Relaxed structures from a DFT study of interstitial N in LiTaO3 (R3c)

They can include metastable forms and reference structures, such as a clean host or a free molecule. Learned potentials proposed many of the starting structures, and made any amorphous part.

A periodic cell (Li38NO114Ta38, charge +2, atomic moments summing to 0.8 μB), relaxed in r2SCAN:
191
Lattice="7.706 10.3812 4.6005 12.8434 -1.483 -4.6005 -5.1374 11.8642 -4.6005" pbc="T T T"
O 8.34 8.95 -7.535
O 6.134 10.548 -7.534
O 8.649 11.643 -7.52
Li 5.15 8.916 -6.858
Li 10.251 8.863 -6.856
Li 7.742 13.351 -6.878
Ta 10.29 5.924 -6.174
Ta 2.573 10.388 -6.173
Ta 7.682 10.382 -6.192
Ta 10.231 14.946 -6.108
N 11.005 12.254 -5.992
O 12.258 12.025 -5.508
O 1.559 9.039 -5.259
O 11.841 9.098 -5.255
O 12.224 3 -5.209
O 9.266 4.615 -5.224
O 6.778 5.748 -5.208
O 11.93 5.713 -5.205
O 4.474 7.486 -5.207
O 9.652 7.463 -5.229
O 6.677 9.055 -5.235
O 9.298 10.126 -5.209
O -0.915 10.165 -5.242
O 4.209 10.187 -5.205
O 1.924 11.916 -5.248
O 7.066 11.923 -5.219
O 4.13 13.49 -5.248
O 9.148 13.652 -5.204
O 6.724 14.659 -5.185
O 9.58 16.43 -5.21
O 11.81 17.964 -5.237
O 11.878 14.691 -5.141
Li 0.014 11.886 -4.71
Li 10.278 2.969 -4.59
Li 2.578 7.424 -4.555
Li 7.716 7.423 -4.57
Li 5.133 11.857 -4.562
Li 12.837 16.384 -4.572
Li 15.32 20.717 -4.578
Li 12.838 7.404 -4.538
Li 7.675 16.345 -4.547
Li 9.935 11.817 -4.421
Ta -0.028 8.79 -3.959
Ta -2.632 13.13 -4.026
Ta 10.26 0.013 -3.889
Ta 12.861 4.446 -3.876
Ta 7.697 4.459 -3.882
Ta 5.155 8.921 -3.866
Ta 10.273 8.897 -3.884
Ta 2.613 13.338 -3.903
Ta 7.642 13.374 -3.875
Ta 15.413 17.792 -3.874
Ta 12.878 13.462 -3.845
Ta 10.283 17.848 -3.845
O 13.914 3.103 -2.951
O 1.005 7.547 -2.952
O 0.762 10.333 -2.959
O 10.897 10.456 -2.957
O -1.52 11.898 -3.041
O 13.829 12.041 -2.974
O 0.94 13.067 -2.993
O 11.208 13.128 -2.967
O 8.624 -0.202 -2.93
O 5.766 1.525 -2.914
O 10.926 1.538 -2.926
O 3.578 3.125 -2.936
O 8.698 3.125 -2.936
O 6.05 4.246 -2.916
O 11.209 4.234 -2.921
O 3.221 5.979 -2.917
O 8.348 5.981 -2.922
O 13.504 5.968 -2.909
O 6.143 7.585 -2.919
O 11.296 7.581 -2.943
O -1.627 8.692 -2.921
O 3.497 8.685 -2.919
O 8.634 8.687 -2.917
O 13.757 8.69 -2.932
O 5.795 10.445 -2.912
O 16.042 10.435 -2.929
O 3.585 12.013 -2.927
O 8.681 12.058 -2.927
O 6.011 13.171 -2.903
O 16.333 13.156 -2.916
O 3.199 14.87 -2.917
O 8.348 14.891 -2.907
O 13.536 14.902 -2.884
O 1.031 16.477 -2.941
O 6.142 16.47 -2.936
O 11.284 16.495 -2.921
O 16.43 16.479 -2.922
O 3.494 17.598 -2.916
O 8.634 17.602 -2.906
O 13.762 17.595 -2.918
O 10.957 19.354 -2.919
O -1.757 14.556 -2.532
Li 7.693 1.474 -2.291
Li 0.012 5.909 -2.252
Li 5.138 5.946 -2.276
Li 10.281 5.944 -2.301
Li 15.425 5.965 -2.277
Li 2.689 10.345 -2.303
Li 7.719 10.392 -2.27
Li 12.831 10.397 -2.31
Li 0.278 14.791 -2.346
Li 10.289 14.832 -2.277
Li 7.744 19.276 -2.318
Li 5.114 14.843 -2.24
Li 15.448 14.849 -2.231
Ta 0.115 11.648 -1.768
Ta 5.174 20.644 -1.664
Ta 0.02 2.952 -1.561
Ta 5.144 2.976 -1.588
Ta 10.265 2.96 -1.613
Ta 2.568 7.43 -1.584
Ta 7.707 7.419 -1.581
Ta 12.848 7.425 -1.577
Ta 17.972 7.422 -1.582
Ta 5.139 11.877 -1.558
Ta 10.278 11.88 -1.581
Ta 15.4 11.878 -1.595
Ta 2.594 16.34 -1.576
Ta 7.72 16.27 -1.595
Ta 12.831 16.363 -1.547
O 1.864 -0.016 -0.65
O 4.104 1.659 -0.613
O 1.676 2.753 -0.551
O 6.774 2.757 -0.62
O 4.47 4.481 -0.61
O 9.6 4.498 -0.635
O 1.554 6.103 -0.636
O 6.686 6.088 -0.63
O 11.831 6.093 -0.638
O 4.196 7.2 -0.605
O 9.35 7.207 -0.623
O 14.483 7.238 -0.599
O 7.063 8.946 -0.617
O 1.912 8.955 -0.634
O 12.183 8.951 -0.629
O 17.335 8.956 -0.63
O 4.118 10.543 -0.632
O 19.55 10.537 -0.618
O 9.264 10.559 -0.636
O 14.391 10.558 -0.639
O 1.629 11.685 -0.63
O 6.781 11.668 -0.6
O 11.915 11.667 -0.627
O 17.045 11.661 -0.63
O 4.485 13.396 -0.598
O 9.637 13.415 -0.642
O 14.756 13.407 -0.633
O 1.544 15.013 -0.641
O 6.704 14.987 -0.612
O 11.841 15.002 -0.632
O 4.225 16.099 -0.62
O 9.346 16.121 -0.609
O 1.917 17.845 -0.615
O 7.021 17.827 -0.639
O 4.134 19.423 -0.633
O 1.635 20.535 -0.629
Li 2.538 4.518 -0.085
Li 7.675 4.443 0.032
Li 5.134 8.898 0.033
Li 10.262 8.905 -0.02
Li 15.41 8.931 0.023
Li 2.544 13.368 0.014
Li 12.837 13.353 0.03
Li 7.721 13.348 0.051
Li 5.102 17.769 0.053
Ta 5.15 5.925 0.709
Ta 10.258 5.878 0.672
Ta 2.566 10.386 0.719
Ta 7.708 10.378 0.722
Ta 12.844 10.377 0.711
Ta 5.146 14.819 0.741
Ta 10.283 14.839 0.722
O 3.493 5.635 1.678
O 10.943 7.436 1.655
O 5.752 7.453 1.682
O 8.72 9.04 1.656
O 3.566 9.067 1.67
O 13.856 9.061 1.661
O 6.061 10.168 1.68
O 11.196 10.166 1.682
O 8.369 11.9 1.699
O 6.157 13.511 1.704
O 8.648 14.605 1.697
O 5.792 16.36 1.683
Li 10.303 11.862 2.226
Li 7.679 7.424 2.33
Li 5.133 11.865 2.331

A periodic cell (Li38NO114Ta38, charge -3), relaxed in r2SCAN:
191
Lattice="7.706 10.3812 4.6005 12.8434 -1.483 -4.6005 -5.1374 11.8642 -4.6005" pbc="T T T"
Li 7.715 10.358 -9.175
O 8.353 8.944 -7.553
O 6.147 10.524 -7.537
O 8.622 11.67 -7.544
Li 10.276 8.899 -6.881
Li 7.723 13.35 -6.862
Li 5.149 8.901 -6.847
Ta 10.273 5.95 -6.173
Ta 2.584 10.36 -6.186
Ta 7.715 10.368 -6.191
Ta 10.289 14.824 -6.166
O 6.712 9.064 -5.26
Li 12.742 16.234 -5.295
O 9.244 4.599 -5.25
O 6.777 5.713 -5.2
O 4.503 7.444 -5.206
O 9.587 7.486 -5.243
O 11.849 9.044 -5.245
O 1.567 9.055 -5.23
O -0.916 10.173 -5.232
O 4.236 10.165 -5.232
O 9.371 10.187 -5.241
O 1.941 11.896 -5.227
O 7.064 11.896 -5.22
O 12.217 11.867 -5.179
O 9.272 13.448 -5.18
O 4.15 13.508 -5.234
O 6.806 14.609 -5.211
O 9.595 16.341 -5.175
O 11.842 18.001 -5.188
O 12.114 2.901 -5.128
O 11.802 5.78 -5.1
O 11.815 14.479 -4.992
Li 7.681 7.429 -4.56
Li 12.84 7.428 -4.562
Li 0.011 11.851 -4.551
Li 5.154 11.866 -4.584
Li 7.703 16.303 -4.554
Li 10.264 2.977 -4.535
Li 10.303 11.854 -4.547
Li 2.569 7.443 -4.403
Ta 12.954 4.454 -3.96
Ta 10.281 -0.022 -3.897
Ta 7.72 4.445 -3.886
Ta 0.028 8.884 -3.855
Ta 5.126 8.881 -3.866
Ta 10.268 8.893 -3.884
Ta 2.609 13.331 -3.893
Ta 7.741 13.323 -3.879
Ta -2.573 13.366 -3.89
Ta 10.29 17.765 -3.886
Ta 15.386 17.776 -3.895
Ta 12.876 13.34 -3.832
O 6.249 7.571 -3.029
O 8.63 -0.226 -2.932
O 5.81 1.505 -2.919
O 10.926 1.484 -2.899
O 3.585 3.091 -2.922
O 8.733 3.116 -2.936
O 13.913 3.133 -2.912
O 6.065 4.228 -2.927
O 11.251 4.186 -2.938
O 8.393 5.954 -2.92
O 13.442 5.998 -2.932
O 1.052 7.626 -2.939
O 11.272 7.588 -2.916
O -1.646 8.687 -2.91
O 3.517 8.675 -2.931
O 8.651 8.704 -2.926
O 13.758 8.694 -2.928
O 0.655 10.443 -2.939
O 5.804 10.417 -2.916
O 10.927 10.421 -2.922
O 16.076 10.431 -2.926
O -1.563 12.037 -2.932
O 3.587 11.996 -2.931
O 8.709 11.994 -2.889
O 13.863 11.95 -2.891
O 0.943 13.143 -2.931
O 6.065 13.134 -2.922
O 16.328 13.134 -2.912
O 3.25 14.848 -2.914
O -1.916 14.858 -2.89
O 8.365 14.855 -2.897
O 1.062 16.471 -2.94
O 6.162 16.467 -2.932
O 11.26 16.458 -2.883
O 16.391 16.467 -2.936
O 3.52 17.595 -2.912
O 8.632 17.592 -2.902
O 13.777 17.614 -2.872
O 10.924 19.312 -2.915
O 3.19 5.917 -2.831
O 11.234 13.087 -2.835
O 13.537 14.823 -2.833
Li 0.056 5.95 -2.562
Li 15.428 5.868 -2.443
Li 7.748 1.471 -2.26
Li 10.327 5.905 -2.311
Li 5.191 5.994 -2.347
Li 2.565 10.296 -2.268
Li 12.843 10.359 -2.261
Li 0.032 14.848 -2.315
Li 5.143 14.841 -2.254
Li 10.296 14.788 -2.258
Li 7.715 10.343 -2.246
Li 15.436 14.823 -2.24
Li 7.711 19.273 -2.24
Ta 2.481 16.308 -1.664
Ta 5.166 2.939 -1.585
Ta -0.054 2.975 -1.579
Ta 10.325 2.982 -1.61
Ta 7.697 7.375 -1.567
Ta 12.86 7.41 -1.58
Ta 17.988 7.412 -1.615
Ta 10.29 11.844 -1.563
Ta 15.412 11.834 -1.572
Ta 0.006 11.871 -1.583
Ta 5.163 11.861 -1.59
Ta 7.723 16.315 -1.578
Ta 12.849 16.313 -1.606
Ta 5.14 20.738 -1.564
Ta 2.652 7.31 -1.367
O 1.131 5.982 -1.014
O 4.612 7.384 -0.983
O 1.931 0.035 -0.624
O 4.142 1.634 -0.623
O 6.807 2.734 -0.63
O 1.643 2.758 -0.64
O 4.532 4.45 -0.61
O 9.651 4.491 -0.629
O 6.731 6.083 -0.623
O 11.855 6.085 -0.626
O 9.371 7.203 -0.623
O 14.481 7.209 -0.599
O 7.106 8.948 -0.642
O 12.196 8.945 -0.622
O 1.942 8.966 -0.635
O 17.332 8.953 -0.636
O 9.298 10.507 -0.596
O 14.429 10.507 -0.6
O 19.549 10.487 -0.644
O 4.154 10.552 -0.612
O 11.939 11.639 -0.596
O 1.658 11.673 -0.629
O 6.804 11.651 -0.621
O 17.075 11.655 -0.617
O 4.504 13.379 -0.618
O 9.637 13.374 -0.618
O 14.774 13.363 -0.604
O 1.55 14.98 -0.603
O 6.71 14.995 -0.618
O 11.837 14.993 -0.603
O 4.208 16.081 -0.624
O 9.349 16.104 -0.58
O 1.901 17.844 -0.642
O 7.062 17.832 -0.609
O 4.151 19.42 -0.602
O 1.649 20.549 -0.641
Li 2.509 4.511 -0.231
Li 5.229 8.947 -0.047
Li 10.278 8.873 0.041
Li 15.434 8.871 0.038
Li 2.576 13.337 0.045
Li 12.852 13.338 0.03
Li 5.114 17.779 0.029
Li 7.619 4.484 0.066
Li 7.713 13.353 0.06
N 2.943 6.48 0.385
Ta 4.844 6.071 0.583
Ta 10.283 5.924 0.708
Ta 2.569 10.381 0.703
Ta 7.733 10.373 0.729
Ta 12.846 10.358 0.731
Ta 10.295 14.811 0.73
Ta 5.097 14.869 0.687
O 5.717 7.513 1.633
O 8.615 14.55 1.632
O 10.934 7.457 1.672
O 8.705 9.025 1.685
O 13.847 9.035 1.686
O 3.542 9.103 1.713
O 6.063 10.191 1.665
O 11.199 10.165 1.686
O 8.365 11.877 1.692
O 6.139 13.517 1.668
O 5.785 16.369 1.685
Li 7.647 7.377 2.216
O 3.932 5.586 2.303
Li 5.14 11.867 2.319
Li 10.264 11.855 2.352

A periodic cell (Li16NO48Ta16, charge -3), relaxed in r2SCAN:
81
Lattice="5.1374 -8.8982 0 -5.1374 -8.8982 0 -5.1374 -2.9661 -9.201" pbc="T T T"
Li -5.158 -11.779 -9.115
Ta -2.587 -10.335 -8.583
Ta -5.18 -14.789 -8.482
Ta -7.654 -10.348 -8.514
Ta -5.158 -5.928 -8.525
O -1.555 -11.656 -7.605
O -4.16 -16.118 -7.487
O -1.654 -15.065 -7.53
O -6.802 -14.986 -7.477
O -4.495 -13.307 -7.472
O -6.677 -11.713 -7.521
O -4.201 -10.6 -7.507
O -7.035 -8.859 -7.472
O -1.933 -8.803 -7.543
O -4.171 -7.234 -7.489
O -4.499 -4.447 -7.518
O -4.163 -19.547 -7.387
Li -5.11 -17.811 -7.156
Li -2.576 -13.265 -6.901
Li -5.126 -8.953 -6.87
Li -2.534 -4.365 -6.718
Ta -2.608 -16.303 -6.182
Ta -0.038 -11.804 -6.25
Ta -2.552 -7.425 -6.199
Ta -5.123 -11.886 -6.112
O -1.169 -13.251 -5.576
O -3.577 -17.667 -5.214
O -6.224 -13.091 -5.191
O -3.502 -12.117 -5.159
O -0.734 -10.368 -5.189
O -5.759 -10.288 -5.202
O -3.566 -8.722 -5.203
O -6.055 -7.579 -5.202
O -0.923 -7.62 -5.223
Li -5.108 -5.863 -5.185
O -3.211 -5.91 -5.196
O -3.59 -3.207 -5.184
O -3.167 -14.83 -5.139
Li -5.167 -14.638 -4.563
Li -2.533 -1.6 -4.617
Li -2.643 -10.442 -4.535
Ta -2.143 -13.436 -3.872
Ta -0.019 -8.898 -3.896
Ta -5.155 -8.835 -3.874
Ta -2.959 -4.502 -3.726
N 0.064 -13.565 -3.448
O -1.472 -5.786 -3.09
O -2.048 -2.866 -2.982
O -1.653 -17.979 -2.914
O -4.111 -13.571 -2.927
O -1.968 -11.786 -2.91
O -4.167 -10.206 -2.912
O 0.937 -10.223 -2.896
O -1.673 -9.099 -2.91
O 0.629 -7.429 -2.886
O -4.428 -7.408 -2.831
O -1.83 -14.878 -2.687
Li -5.156 -11.9 -2.6
Li -0.102 -11.833 -2.269
Li -2.468 -7.368 -2.29
Li 2.482 -7.532 -2.193
O -3.352 -4.824 -1.88
Ta -0.002 -5.805 -1.754
Ta 0.02 -14.704 -1.72
Ta -2.616 -10.369 -1.575
Ta 2.56 -10.396 -1.61
O 1.879 -8.826 -0.666
O -1.111 -7.187 -0.685
O -0.683 -4.354 -0.685
O -1.083 -16.11 -0.623
O -0.668 -13.232 -0.601
O -3.562 -11.73 -0.61
O -0.946 -10.55 -0.601
O -3.244 -8.912 -0.561
O 1.516 -6.111 -0.554
O -0.941 -1.65 -0.618
O 1.56 -11.586 -0.52
O 1.348 -15.241 -0.267
Li -2.583 -13.375 -0.051
Li -2.643 -4.494 -0.142
Li -0.039 -17.658 -0.025

A periodic cell (Li38NO114Ta38, charge -3), relaxed in r2SCAN:
191
Lattice="7.706 10.3812 4.6005 12.8434 -1.483 -4.6005 -5.1374 11.8642 -4.6005" pbc="T T T"
Li 7.705 10.377 -9.183
O 8.343 8.941 -7.552
O 6.141 10.546 -7.551
O 8.633 11.645 -7.54
Li 5.123 8.903 -6.926
Li 10.273 8.896 -6.867
Li 7.651 13.219 -6.798
O 12.1 15.879 -6.491
Ta 10.317 14.962 -6.343
Ta 2.576 10.393 -6.199
Ta 7.705 10.372 -6.218
Ta 10.355 5.928 -6.141
O 1.555 9.072 -5.267
O -0.921 10.2 -5.252
O 9.357 10.185 -5.253
O 4.121 13.541 -5.256
O 12.307 3.011 -5.155
O 9.279 4.615 -5.227
O 6.79 5.745 -5.228
O 11.933 5.7 -5.179
O 4.488 7.469 -5.247
O 9.635 7.462 -5.232
O 6.708 9.04 -5.248
O 11.842 9.056 -5.248
O 4.233 10.195 -5.246
O 1.928 11.918 -5.237
O 7.054 11.889 -5.241
O 12.227 11.851 -5.18
O 9.217 13.502 -5.197
O 9.617 16.413 -5.22
O 11.826 18.076 -5.163
O 6.724 14.626 -5.122
O 11.61 14.404 -4.867
Li 12.765 16.281 -4.763
Li 2.545 7.442 -4.63
Li 0.025 11.898 -4.554
Li 5.156 11.933 -4.603
Li 10.288 11.919 -4.626
Li 7.713 16.318 -4.609
Li 10.406 3.058 -4.535
Li 7.736 7.416 -4.548
Li 12.816 7.394 -4.549
Ta 10.262 0.023 -3.911
Ta 13.295 4.375 -3.86
Ta 7.72 4.461 -3.891
Ta -0.025 8.931 -3.926
Ta 5.169 8.905 -3.921
Ta 10.255 8.917 -3.888
Ta -2.556 13.385 -3.88
Ta 2.643 13.362 -3.924
Ta 7.792 13.351 -3.925
Ta 12.817 13.369 -3.878
Ta 10.259 17.804 -3.897
Ta 15.42 17.761 -3.902
O 1.123 16.433 -3.091
O 3.243 5.983 -2.957
O 1.021 7.606 -3.05
O 3.479 8.729 -2.977
O 8.61 8.703 -2.958
O 0.66 10.428 -2.951
O -1.556 12.022 -2.951
O 8.617 -0.196 -2.948
O 5.804 1.534 -2.915
O 10.904 1.512 -2.904
O 3.581 3.159 -2.917
O 8.725 3.156 -2.936
O 11.319 4.214 -2.898
O 6.07 4.253 -2.924
O 8.354 5.993 -2.926
O 13.456 6.032 -2.925
O 6.129 7.579 -2.942
O 11.264 7.597 -2.927
O -1.639 8.701 -2.917
O 13.761 8.72 -2.94
O 5.798 10.4 -2.918
O 10.917 10.41 -2.901
O 16.076 10.438 -2.93
O 3.589 12.008 -2.944
O 8.709 11.999 -2.887
O 13.88 11.985 -2.915
O 0.951 13.131 -2.947
O 6.066 13.101 -2.92
O 16.329 13.159 -2.924
O 3.268 14.85 -2.901
O 8.367 14.879 -2.904
O 13.521 14.876 -2.9
O 6.144 16.486 -2.944
O 11.277 16.5 -2.929
O 16.413 16.475 -2.934
O 3.516 17.631 -2.916
O 8.613 17.613 -2.915
O 13.767 17.605 -2.931
O 10.909 19.349 -2.928
O 11.258 13.052 -2.761
O -1.871 14.823 -2.842
O 13.621 2.918 -2.696
Li 10.329 14.8 -2.513
Li 10.347 5.916 -2.364
Li 0.022 5.963 -2.314
Li 15.329 6.003 -2.27
Li 2.577 10.443 -2.282
Li 7.714 10.354 -2.259
Li 12.842 10.41 -2.295
Li 0.084 14.816 -2.337
Li 5.169 14.829 -2.304
Li 15.443 14.853 -2.262
Li 7.699 19.298 -2.285
Li 7.78 1.511 -2.246
Li 5.147 5.95 -2.142
Ta 10.367 3.071 -1.65
Ta 2.571 7.501 -1.682
Ta 2.498 16.329 -1.69
Ta -0.015 2.993 -1.591
Ta 5.169 2.962 -1.599
Ta 7.664 7.39 -1.551
Ta 17.985 7.426 -1.611
Ta 12.831 7.456 -1.597
Ta 0.006 11.87 -1.604
Ta 5.168 11.887 -1.612
Ta 10.258 11.854 -1.553
Ta 15.389 11.871 -1.591
Ta 7.699 16.325 -1.6
Ta 12.863 16.324 -1.611
Ta 5.111 20.766 -1.59
O 1.438 6.109 -0.971
O 17.337 8.983 -0.655
O 1.669 11.665 -0.657
O 1.486 15.035 -0.666
O 1.924 17.851 -0.659
O 1.649 20.547 -0.666
O 1.927 0.05 -0.621
O 4.143 1.655 -0.627
O 1.68 2.765 -0.646
O 6.796 2.77 -0.632
Li 2.615 4.508 -0.565
O 4.519 4.486 -0.614
O 9.616 4.542 -0.646
O 11.844 6.122 -0.634
O 6.628 6.164 -0.622
O 4.14 7.2 -0.643
O 9.336 7.236 -0.612
O 14.468 7.248 -0.619
O 1.892 8.953 -0.647
O 7.05 8.969 -0.633
O 12.184 8.974 -0.621
O 4.135 10.534 -0.641
O 9.276 10.492 -0.592
O 14.419 10.546 -0.606
O 19.558 10.551 -0.63
O 6.796 11.668 -0.614
O 11.912 11.651 -0.569
O 17.075 11.685 -0.636
O 4.492 13.376 -0.605
O 9.604 13.371 -0.588
O 14.764 13.402 -0.619
O 6.694 15 -0.639
O 11.847 14.992 -0.65
O 4.183 16.088 -0.639
O 9.338 16.13 -0.618
O 7.03 17.855 -0.649
O 4.164 19.434 -0.602
Li 7.582 4.538 -0.013
Li 5.148 8.829 0.027
Li 10.264 8.891 0.038
Li 15.429 8.907 0.023
Li 2.535 13.373 0.021
Li 12.84 13.358 0.008
Li 5.11 17.775 0.042
Li 7.693 13.375 0.052
Ta 10.27 5.946 0.691
Ta 2.584 10.408 0.695
Ta 7.704 10.393 0.713
Ta 12.833 10.389 0.726
Ta 5.097 14.873 0.678
Ta 10.291 14.851 0.67
Ta 4.76 5.89 0.872
N 2.67 5.741 1.149
O 5.651 7.506 1.601
O 10.921 7.489 1.654
O 8.681 9.046 1.693
O 3.522 9.081 1.686
O 13.839 9.062 1.676
O 6.049 10.209 1.669
O 11.19 10.191 1.69
O 8.358 11.906 1.684
O 6.155 13.558 1.684
O 8.655 14.615 1.667
O 5.786 16.379 1.662
Li 7.595 7.4 2.198
Li 5.136 11.892 2.332
Li 10.269 11.889 2.348

A periodic cell (Li38NO114Ta38, charge -1), relaxed in r2SCAN:
191
Lattice="7.706 10.3812 4.6005 12.8434 -1.483 -4.6005 -5.1374 11.8642 -4.6005" pbc="T T T"
O 6.123 10.558 -7.503
O 8.615 11.65 -7.522
O 8.277 8.944 -7.406
Li 5.129 8.902 -6.858
Li 10.241 8.894 -6.913
Li 7.699 13.345 -6.866
Ta 10.266 5.931 -6.191
Ta 2.59 10.399 -6.185
Ta 7.695 10.388 -6.158
Ta 10.267 14.816 -6.193
O 12.193 3.021 -5.232
O 9.278 4.61 -5.213
O 6.781 5.734 -5.216
O 11.918 5.729 -5.226
O 4.476 7.468 -5.204
O 9.631 7.467 -5.223
O 1.575 9.075 -5.234
O 6.687 9.075 -5.183
O 11.836 9.061 -5.219
O -0.909 10.179 -5.203
O 4.225 10.187 -5.217
O 9.346 10.198 -5.199
O 1.92 11.918 -5.226
O 7.036 11.933 -5.211
O 12.194 11.916 -5.228
O 4.135 13.506 -5.221
O 9.266 13.498 -5.225
O 6.786 14.623 -5.224
O 11.911 14.629 -5.222
O 9.623 16.357 -5.23
O 11.828 17.946 -5.234
Li 10.275 2.97 -4.563
Li 2.553 7.413 -4.566
Li 7.702 7.423 -4.566
Li 12.834 7.419 -4.56
Li -5.105 11.846 -4.581
Li -0.003 11.868 -4.562
Li 10.279 11.87 -4.559
Li 7.684 16.315 -4.574
Li 12.856 16.318 -4.566
Li 5.134 11.873 -4.55
Ta 10.282 0.004 -3.886
Ta 7.705 4.452 -3.881
Ta 12.836 4.458 -3.883
Ta 0.001 8.911 -3.88
Ta 5.128 8.901 -3.867
Ta 10.265 8.902 -3.884
Ta -2.589 13.315 -3.904
Ta 2.563 13.342 -3.879
Ta 7.705 13.342 -3.879
Ta 12.85 13.358 -3.888
Ta 10.283 17.781 -3.89
Ta 15.415 17.803 -3.853
O 6.175 16.434 -2.975
O 3.352 17.502 -3.049
O 8.635 -0.19 -2.921
O 10.922 1.539 -2.935
O 5.799 1.556 -2.932
O 3.576 3.133 -2.918
O 8.705 3.13 -2.918
O 13.829 3.129 -2.922
O 11.189 4.241 -2.934
O 6.059 4.259 -2.922
O 3.208 5.986 -2.921
O 8.351 5.985 -2.923
O 13.486 5.99 -2.931
O 1.011 7.586 -2.914
O 6.128 7.571 -2.918
O 11.27 7.584 -2.922
O -1.645 8.692 -2.924
O 3.478 8.706 -2.912
O 8.62 8.691 -2.916
O 13.756 8.699 -2.918
O 0.657 10.433 -2.911
O 5.776 10.43 -2.905
O 10.921 10.426 -2.918
O 16.057 10.438 -2.925
O -1.571 12.018 -2.921
O 3.57 12.018 -2.921
O 8.706 12.016 -2.919
O 13.847 12.031 -2.929
O 0.912 13.138 -2.926
O 6.058 13.142 -2.911
O 11.193 13.138 -2.927
O 16.329 13.155 -2.935
O 3.21 14.846 -2.903
O -1.947 14.877 -2.93
O 8.376 14.858 -2.921
O 13.486 14.883 -2.922
O 0.941 16.453 -2.905
O 11.269 16.46 -2.921
O 16.382 16.46 -2.881
O 8.648 17.568 -2.919
O 13.705 17.601 -2.906
O 10.912 19.327 -2.926
Li 7.708 1.493 -2.263
Li 0.001 5.939 -2.277
Li 5.125 5.934 -2.26
Li 10.276 5.929 -2.264
Li 15.402 5.932 -2.267
Li 2.566 10.387 -2.251
Li 7.702 10.379 -2.258
Li 12.844 10.386 -2.262
Li -0.027 14.815 -2.267
Li 5.146 14.832 -2.292
Li 10.285 14.822 -2.261
Li 15.4 14.826 -2.256
Li 7.911 19.286 -2.269
O 5.284 18.754 -2.071
Ta 5.185 20.735 -1.651
Ta -0.005 2.977 -1.587
Ta 5.14 2.972 -1.579
Ta 10.276 2.968 -1.577
Ta 2.56 7.422 -1.575
Ta 7.691 7.407 -1.58
Ta 12.827 7.406 -1.568
Ta 17.972 7.42 -1.572
Ta -0.007 11.864 -1.578
Ta 5.133 11.867 -1.571
Ta 10.278 11.867 -1.584
Ta 15.414 11.869 -1.585
Ta 2.567 16.326 -1.615
Ta 7.71 16.299 -1.599
Ta 12.846 16.336 -1.583
O 1.963 0.081 -0.651
O 11.815 6.061 -0.686
O 4.155 1.665 -0.603
O 1.64 2.771 -0.627
O 6.792 2.771 -0.618
O 4.483 4.508 -0.631
O 9.648 4.494 -0.625
O 1.561 6.091 -0.623
O 6.679 6.092 -0.629
O 4.207 7.218 -0.617
O 9.329 7.192 -0.614
O 14.476 7.209 -0.612
O 7.058 8.943 -0.618
O 1.916 8.954 -0.616
O 12.198 8.959 -0.62
O 17.316 8.958 -0.628
O 4.13 10.547 -0.614
O 9.273 10.538 -0.62
O 19.547 10.539 -0.63
O 14.41 10.557 -0.629
O 6.782 11.65 -0.61
O 1.643 11.667 -0.619
O 11.93 11.669 -0.631
O 17.063 11.672 -0.63
O 4.485 13.402 -0.622
O 9.63 13.386 -0.617
O 14.77 13.408 -0.63
O 1.554 15.004 -0.628
O 6.696 14.984 -0.635
O 11.841 14.989 -0.622
O 4.217 16.136 -0.645
O 9.366 16.085 -0.634
O 7.146 17.8 -0.569
O 1.958 17.873 -0.637
O 1.59 20.577 -0.573
O 4.069 19.699 -0.363
Li 5.161 17.881 -0.099
Li 2.561 4.444 0.036
Li 7.707 4.454 0.023
Li 5.13 8.899 0.044
Li 10.271 8.878 -0.036
Li 15.399 8.906 0.034
Li 7.702 13.345 0.034
Li 2.561 13.36 0.029
Li 12.847 13.357 0.033
Ta 5.118 5.925 0.725
Ta 10.269 5.939 0.733
Ta 2.554 10.385 0.728
Ta 7.713 10.372 0.722
Ta 12.835 10.401 0.728
Ta 5.131 14.85 0.707
Ta 10.282 14.838 0.712
N 11.258 7.563 1.484
O 3.463 5.732 1.668
O 5.767 7.461 1.683
O 8.72 9.02 1.673
O 3.557 9.063 1.68
O 13.878 9.101 1.671
O 6.065 10.167 1.684
O 11.203 10.275 1.7
O 8.343 11.905 1.677
O 6.134 13.52 1.669
O 8.626 14.622 1.67
O 5.779 16.367 1.675
Li 7.677 7.365 2.297
Li 5.136 11.868 2.328
Li 10.262 11.89 2.356
